Relaxed structures: MgSiP2

In MgSiP2, one Si atom in 16 was replaced by Ga or Sb. All runs used one cell of 64 atoms, in which the atoms and the lattice relaxed.

Ga substituting for Si in MgSiP2 (I-42d), 1 in 16, relaxed in r2SCAN (our DFT code):
{"group": "I-4", "cell": {"a": 11.472, "c": 20.365}, "sites": [["Ga", "2a", 0, 0, 0], ["Mg", "2c", 0, 0.5, 0.25], ["Mg", "2d", 0, 0.5, 0.75], ["Mg", "4e", 0, 0, 0.2491], ["Mg", "8g", 0.0003, 0.2497, 0.6248], ["Mg", "8g", 0.0008, 0.7502, 0.1258], ["Mg", "8g", 0.2495, 0.2496, 0.4998], ["P", "8g", 0.1031, 0.125, 0.4376], ["P", "8g", 0.1033, 0.6247, 0.9375], ["P", "8g", 0.1039, 0.6245, 0.437], ["P", "8g", 0.108, 0.13, 0.935], ["P", "8g", 0.1239, 0.8527, 0.8131], ["P", "8g", 0.1241, 0.3527, 0.3118], ["P", "8g", 0.125, 0.8539, 0.3122], ["P", "8g", 0.1262, 0.3558, 0.8114], ["Si", "2b", 0, 0, 0.5], ["Si", "4f", 0, 0.5, 0.0002], ["Si", "8g", 0.0005, 0.7502, 0.3749], ["Si", "8g", 0.0024, 0.2521, 0.8746], ["Si", "8g", 0.2493, 0.7502, 0.7505]]}

Ga substituting for Si in MgSiP2 (I-42d), 1 in 16, relaxed in PBEsol (our DFT code):
{"group": "I-4", "cell": {"a": 11.502, "c": 20.106}, "sites": [["Ga", "2d", 0, 0.5, 0.75], ["Mg", "2a", 0, 0, 0], ["Mg", "2b", 0, 0, 0.5], ["Mg", "4f", 0, 0.5, 0.5012], ["Mg", "8g", 0.0001, 0.7496, 0.3748], ["Mg", "8g", 0.001, 0.2502, 0.8761], ["Mg", "8g", 0.2495, 0.2505, 0.2499], ["P", "8g", 0.1032, 0.6251, 0.1877], ["P", "8g", 0.1033, 0.1245, 0.6874], ["P", "8g", 0.104, 0.1243, 0.1867], ["P", "8g", 0.1082, 0.6298, 0.6852], ["P", "8g", 0.1238, 0.3525, 0.5633], ["P", "8g", 0.124, 0.8526, 0.0616], ["P", "8g", 0.1248, 0.3541, 0.0622], ["P", "8g", 0.1262, 0.8558, 0.5613], ["Si", "2c", 0, 0.5, 0.25], ["Si", "4e", 0, 0, 0.2497], ["Si", "8g", 0.0004, 0.2503, 0.1249], ["Si", "8g", 0.0026, 0.7521, 0.6247], ["Si", "8g", 0.2493, 0.2501, 0.5006]]}

Ga substituting for Si in MgSiP2 (I-42d), 1 in 16, relaxed in r2SCAN+D4 (our DFT code):
{"group": "I-4", "cell": {"a": 11.446, "c": 20.259}, "sites": [["Ga", "2d", 0, 0.5, 0.75], ["Mg", "2a", 0, 0, 0], ["Mg", "2b", 0, 0, 0.5], ["Mg", "4f", 0, 0.5, 0.5009], ["Mg", "8g", 0.0002, 0.7497, 0.3749], ["Mg", "8g", 0.0008, 0.2502, 0.8758], ["Mg", "8g", 0.2494, 0.7495, 0.2499], ["P", "8g", 0.1034, 0.625, 0.1876], ["P", "8g", 0.1035, 0.1246, 0.6874], ["P", "8g", 0.1041, 0.1245, 0.1869], ["P", "8g", 0.1083, 0.63, 0.6851], ["P", "8g", 0.1239, 0.3529, 0.5632], ["P", "8g", 0.1241, 0.8529, 0.0617], ["P", "8g", 0.1249, 0.3541, 0.0623], ["P", "8g", 0.1262, 0.8559, 0.5613], ["Si", "2c", 0, 0.5, 0.25], ["Si", "4e", 0, 0, 0.2498], ["Si", "8g", 0.0004, 0.2502, 0.1249], ["Si", "8g", 0.0024, 0.7521, 0.6247], ["Si", "8g", 0.2493, 0.2502, 0.5005]]}

Ga substituting for Si in MgSiP2 (I-42d), 1 in 16, relaxed in HSE06 (VASP):
{"group": "I-4", "cell": {"a": 11.446, "c": 20.325}, "sites": [["Ga", "2a", 0, 0, 0], ["Mg", "2c", 0, 0.5, 0.25], ["Mg", "2d", 0, 0.5, 0.75], ["Mg", "4e", 0, 0, 0.249], ["Mg", "8g", 0.0001, 0.2495, 0.625], ["Mg", "8g", 0.0009, 0.7503, 0.126], ["Mg", "8g", 0.2493, 0.2495, 0.5], ["P", "8g", 0.1029, 0.125, 0.4376], ["P", "8g", 0.1032, 0.6244, 0.9373], ["P", "8g", 0.1038, 0.6243, 0.4368], ["P", "8g", 0.1082, 0.1306, 0.9349], ["P", "8g", 0.1238, 0.8524, 0.8131], ["P", "8g", 0.1241, 0.3525, 0.3117], ["P", "8g", 0.1248, 0.8536, 0.3122], ["P", "8g", 0.1262, 0.3556, 0.8112], ["Si", "2b", 0, 0, 0.5], ["Si", "4f", 0, 0.5, 0.0002], ["Si", "8g", 0.0004, 0.7501, 0.3749], ["Si", "8g", 0.0024, 0.2524, 0.8746], ["Si", "8g", 0.2494, 0.7502, 0.7505]]}

Sb substituting for Si in MgSiP2 (I-42d), 1 in 16, relaxed in r2SCAN (our DFT code):
{"group": "I-4", "cell": {"a": 11.478, "c": 20.521}, "sites": [["Mg", "2c", 0, 0.5, 0.25], ["Mg", "2d", 0, 0.5, 0.75], ["Mg", "4e", 0, 0, 0.25], ["Mg", "8g", 0.0003, 0.2498, 0.6245], ["Mg", "8g", 0.0011, 0.2549, 0.1297], ["Mg", "8g", 0.246, 0.7536, 0.4979], ["P", "8g", 0.1022, 0.6249, 0.9375], ["P", "8g", 0.1028, 0.1245, 0.4375], ["P", "8g", 0.1029, 0.6245, 0.4363], ["P", "8g", 0.1191, 0.1378, 0.9295], ["P", "8g", 0.1226, 0.8523, 0.8131], ["P", "8g", 0.1227, 0.351, 0.3103], ["P", "8g", 0.1257, 0.8539, 0.3125], ["P", "8g", 0.1272, 0.3577, 0.8105], ["Sb", "2a", 0, 0, 0], ["Si", "2b", 0, 0, 0.5], ["Si", "4f", 0, 0.5, 0.0005], ["Si", "8g", 0, 0.2492, 0.3745], ["Si", "8g", 0.0028, 0.2558, 0.8726], ["Si", "8g", 0.2485, 0.7503, 0.751]]}

Sb substituting for Si in MgSiP2 (I-42d), 1 in 16, relaxed in PBEsol (our DFT code):
{"group": "I-4", "cell": {"a": 11.501, "c": 20.278}, "sites": [["Mg", "2c", 0, 0.5, 0.25], ["Mg", "2d", 0, 0.5, 0.75], ["Mg", "4e", 0, 0, 0.2501], ["Mg", "8g", 0.0003, 0.2498, 0.6242], ["Mg", "8g", 0.0013, 0.2553, 0.1308], ["Mg", "8g", 0.246, 0.7534, 0.4974], ["P", "8g", 0.102, 0.6249, 0.9376], ["P", "8g", 0.1029, 0.6243, 0.4359], ["P", "8g", 0.103, 0.1247, 0.4376], ["P", "8g", 0.1199, 0.1372, 0.9293], ["P", "8g", 0.1222, 0.852, 0.8132], ["P", "8g", 0.1224, 0.3504, 0.3099], ["P", "8g", 0.1258, 0.8542, 0.3126], ["P", "8g", 0.1274, 0.3578, 0.8105], ["Sb", "2a", 0, 0, 0], ["Si", "2b", 0, 0, 0.5], ["Si", "4f", 0, 0.5, 0.0007], ["Si", "8g", 0.0001, 0.249, 0.3745], ["Si", "8g", 0.0031, 0.2557, 0.8728], ["Si", "8g", 0.2483, 0.7501, 0.7512]]}

Sb substituting for Si in MgSiP2 (I-42d), 1 in 16, relaxed in r2SCAN+D4 (our DFT code):
{"group": "I-4", "cell": {"a": 11.449, "c": 20.414}, "sites": [["Mg", "2c", 0, 0.5, 0.25], ["Mg", "2d", 0, 0.5, 0.75], ["Mg", "4e", 0, 0, 0.2501], ["Mg", "8g", 0.0003, 0.2498, 0.6245], ["Mg", "8g", 0.0011, 0.2549, 0.1298], ["Mg", "8g", 0.246, 0.7536, 0.4977], ["P", "8g", 0.1024, 0.6248, 0.9375], ["P", "8g", 0.1031, 0.1246, 0.4375], ["P", "8g", 0.1031, 0.6244, 0.4362], ["P", "8g", 0.1194, 0.1377, 0.9296], ["P", "8g", 0.1225, 0.8525, 0.8132], ["P", "8g", 0.1227, 0.3511, 0.3102], ["P", "8g", 0.1257, 0.8542, 0.3126], ["P", "8g", 0.1273, 0.3579, 0.8104], ["Sb", "2a", 0, 0, 0], ["Si", "2b", 0, 0, 0.5], ["Si", "4f", 0, 0.5, 0.0005], ["Si", "8g", 0.0001, 0.2492, 0.3745], ["Si", "8g", 0.0029, 0.2557, 0.8727], ["Si", "8g", 0.2484, 0.7503, 0.7511]]}

Sb substituting for Si in MgSiP2 (I-42d), 1 in 16, relaxed in HSE06 (VASP):
{"group": "I-4", "cell": {"a": 11.452, "c": 20.446}, "sites": [["Mg", "2c", 0, 0.5, 0.25], ["Mg", "2d", 0, 0.5, 0.75], ["Mg", "4e", 0, 0, 0.2502], ["Mg", "8g", 0.0002, 0.2498, 0.6245], ["Mg", "8g", 0.0013, 0.255, 0.1298], ["Mg", "8g", 0.2459, 0.7536, 0.4978], ["P", "8g", 0.1021, 0.6249, 0.9375], ["P", "8g", 0.1027, 0.1245, 0.4375], ["P", "8g", 0.1027, 0.6245, 0.4363], ["P", "8g", 0.1184, 0.1371, 0.9299], ["P", "8g", 0.1226, 0.8522, 0.813], ["P", "8g", 0.1228, 0.3508, 0.3103], ["P", "8g", 0.1257, 0.8537, 0.3126], ["P", "8g", 0.1271, 0.3572, 0.8106], ["Sb", "2a", 0, 0, 0], ["Si", "2b", 0, 0, 0.5], ["Si", "4f", 0, 0.5, 0.0005], ["Si", "8g", 0.0001, 0.2492, 0.3746], ["Si", "8g", 0.0025, 0.2556, 0.8727], ["Si", "8g", 0.2485, 0.7503, 0.751]]}
